Relaxed structures: Ti2AlGaO6

Biaxial strain was applied to Ti2AlGaO6 in the (0001) plane. Positive strain is tensile. The atoms and the rest of the lattice relaxed, so that the only stress is the imposed one.

Ti2AlGaO6 (R3), -1.5% biaxial strain in the (0001) plane, spin-polarized, relaxed in PBEsol (VASP):
{"group": "R3", "cell": {"a": 4.949, "c": 13.717}, "sites": [["Al", "3a", 0, 0, 0.8488], ["Ga", "3a", 0, 0, 0.3551], ["O", "9b", 0.0342, 0.3444, 0.9153], ["O", "9b", 0.0412, 0.6778, 0.4185], ["Ti", "3a", 0, 0, 0.1501], ["Ti", "3a", 0, 0, 0.6445]]}

Ti2AlGaO6 (R3), +1.5% biaxial strain in the (0001) plane, spin-polarized, relaxed in PBEsol (VASP):
{"group": "R3", "cell": {"a": 5.099, "c": 13.321}, "sites": [["Al", "3a", 0, 0, 0.8501], ["Ga", "3a", 0, 0, 0.3599], ["O", "9b", 0.0303, 0.3432, 0.9147], ["O", "9b", 0.0422, 0.6764, 0.4178], ["Ti", "3a", 0, 0, 0.1507], ["Ti", "3a", 0, 0, 0.6417]]}

Ti2AlGaO6 (R3), +3% biaxial strain in the (0001) plane, spin-polarized, relaxed in PBEsol (VASP):
{"group": "R3", "cell": {"a": 5.175, "c": 13.151}, "sites": [["Al", "3a", 0, 0, 0.1496], ["Ga", "3a", 0, 0, 0.6359], ["O", "9b", 0.0074, 0.7082, 0.2494], ["O", "9b", 0.0077, 0.3585, 0.4198], ["Ti", "3a", 0, 0, 0.3595], ["Ti", "3a", 0, 0, 0.8473]]}

Ti2AlGaO6 (R3), +3% biaxial strain in the (0001) plane, other dimensions held, spin-polarized, relaxed in PBEsol (VASP):
{"group": "R3", "cell": {"a": 5.175, "c": 13.51}, "sites": [["Al", "3a", 0, 0, 0.151], ["Ga", "3a", 0, 0, 0.6334], ["O", "9b", 0.0052, 0.707, 0.2497], ["O", "9b", 0.0059, 0.3541, 0.4212], ["Ti", "3a", 0, 0, 0.3589], ["Ti", "3a", 0, 0, 0.8441]]}
